Relaxed structures: InSe

In InSe, one Se atom in 16 was replaced by S, As or Bi. All runs used one cell of 32 atoms, in which the atoms and the lattice relaxed.

InSe (P63/mmc), relaxed in PBE+D3(BJ) (GPAW):
{"group": "P6_3/mmc", "cell": {"a": 4.018, "c": 16.816}, "sites": [["In", "4f", "1/3", "2/3", 0.1673], ["Se", "4f", "1/3", "2/3", 0.5906]]}

S substituting for Se in InSe (P63/mmc), 1 in 16, relaxed in PBE+D3(BJ) (GPAW):
{"group": "P3m1", "cell": {"a": 8.016, "c": 16.788}, "sites": [["In", "1a", 0, 0, 0.1676], ["In", "1a", 0, 0, 0.3332], ["In", "1c", "2/3", "1/3", 0.6668], ["In", "1c", "2/3", "1/3", 0.8322], ["In", "3d", 0.0002, 0.5001, 0.1676], ["In", "3d", 0.0005, 0.5003, 0.3332], ["In", "3d", 0.1647, 0.3294, 0.6658], ["In", "3d", 0.1662, 0.3324, 0.8316], ["S", "1a", 0, 0, 0.5985], ["Se", "1a", 0, 0, 0.9095], ["Se", "1c", "2/3", "1/3", 0.0906], ["Se", "1c", "2/3", "1/3", 0.4098], ["Se", "3d", 0.0006, 0.5003, 0.9087], ["Se", "3d", 0.1664, 0.3329, 0.4105], ["Se", "3d", 0.1666, 0.3333, 0.0904], ["Se", "3d", 0.5001, 0.0003, 0.5894]]}

As substituting for Se in InSe (P63/mmc), 1 in 16, spin-polarized, relaxed in PBE+D3(BJ) (GPAW):
{"group": "P3m1", "cell": {"a": 8.089, "c": 16.533}, "sites": [["As", "1a", 0, 0, 0.5819], ["In", "1a", 0, 0, 0.1664], ["In", "1a", 0, 0, 0.3344], ["In", "1c", "2/3", "1/3", 0.6655], ["In", "1c", "2/3", "1/3", 0.8337], ["In", "3d", 0.0004, 0.5002, 0.3357], ["In", "3d", 0.0005, 0.5002, 0.1671], ["In", "3d", 0.1589, 0.3179, 0.6628], ["In", "3d", 0.167, 0.3341, 0.8317], ["Se", "1a", 0, 0, 0.9092], ["Se", "1c", "2/3", "1/3", 0.0907], ["Se", "1c", "2/3", "1/3", 0.4118], ["Se", "3d", 0.0007, 0.5003, 0.9101], ["Se", "3d", 0.0018, 0.5009, 0.5926], ["Se", "3d", 0.166, 0.3319, 0.4119], ["Se", "3d", 0.1668, 0.3337, 0.0901]]}

Bi substituting for Se in InSe (P63/mmc), 1 in 16, spin-polarized, relaxed in PBE+D3(BJ) (GPAW) (doubtful):
{"group": "P3m1", "cell": {"a": 8.068, "c": 16.93}, "sites": [["Bi", "1a", 0, 0, 0.5656], ["In", "1a", 0, 0, 0.1638], ["In", "1a", 0, 0, 0.3278], ["In", "1c", "2/3", "1/3", 0.6702], ["In", "1c", "2/3", "1/3", 0.8351], ["In", "3d", 0.1617, 0.3234, 0.6724], ["In", "3d", 0.1674, 0.3347, 0.8366], ["In", "3d", 0.5004, 0.0008, 0.1655], ["In", "3d", 0.5012, 0.0024, 0.3299], ["Se", "1a", 0, 0, 0.9121], ["Se", "1c", "2/3", "1/3", 0.0899], ["Se", "1c", "2/3", "1/3", 0.4075], ["Se", "3d", 0.0029, 0.5015, 0.5979], ["Se", "3d", 0.1666, 0.3333, 0.4046], ["Se", "3d", 0.1673, 0.3347, 0.09], ["Se", "3d", 0.5008, 0.0016, 0.9125]]}
